Relaxed structures: Ti3Co3GeSi2

In Ti3Co3GeSi2, every Co atom was replaced by Pd or Ir. Each began in the structure of Ti3Co3GeSi2, and the atoms and the lattice relaxed within its symmetry.

Ti3Co3GeSi2 (P-62m), relaxed in LDA (GPAW):
{"group": "P-62m", "cell": {"a": 5.926, "c": 3.707}, "sites": [["Co", "3f", 0, 0.7528, 0], ["Ge", "1b", 0, 0, 0.5], ["Si", "2c", "1/3", "2/3", 0], ["Ti", "3g", 0, 0.441, 0.5]]}

Ti3Co3GeSi2 (P-62m), relaxed in AM05 (VASP):
{"group": "P-62m", "cell": {"a": 5.968, "c": 3.736}, "sites": [["Co", "3f", 0, 0.7529, 0], ["Ge", "1b", 0, 0, 0.5], ["Si", "2c", "1/3", "2/3", 0], ["Ti", "3g", 0, 0.4416, 0.5]]}

Ti3Pd3GeSi2 (P-62m), relaxed in AM05 (VASP):
{"group": "P-62m", "cell": {"a": 6.404, "c": 3.741}, "sites": [["Ge", "1b", 0, 0, 0.5], ["Pd", "3f", 0, 0.7379, 0], ["Si", "2c", "1/3", "2/3", 0], ["Ti", "3g", 0, 0.418, 0.5]]}

Ti3Ir3GeSi2 (P-62m), relaxed in AM05 (VASP):
{"group": "P-62m", "cell": {"a": 6.26, "c": 3.858}, "sites": [["Ge", "1b", 0, 0, 0.5], ["Ir", "3f", 0, 0.7439, 0], ["Si", "2c", "1/3", "2/3", 0], ["Ti", "3g", 0, 0.4294, 0.5]]}

Ti3Ir3GeSi2 (P-62m), held on the lattice of Ti3Co3GeSi2, relaxed in LDA (GPAW):
{"group": "P-62m", "cell": {"a": 5.926, "c": 3.707}, "sites": [["Ge", "1b", 0, 0, 0.5], ["Ir", "3f", 0, 0.7441, 0], ["Si", "2c", "1/3", "2/3", 0], ["Ti", "3g", 0, 0.4285, 0.5]]}

Ti3Ir3GeSi2 (P-62m), held on the lattice of Ti3Co3GeSi2, relaxed in AM05 (VASP):
{"group": "P-62m", "cell": {"a": 5.969, "c": 3.736}, "sites": [["Ge", "1b", 0, 0, 0.5], ["Ir", "3f", 0, 0.744, 0], ["Si", "2c", "1/3", "2/3", 0], ["Ti", "3g", 0, 0.4291, 0.5]]}
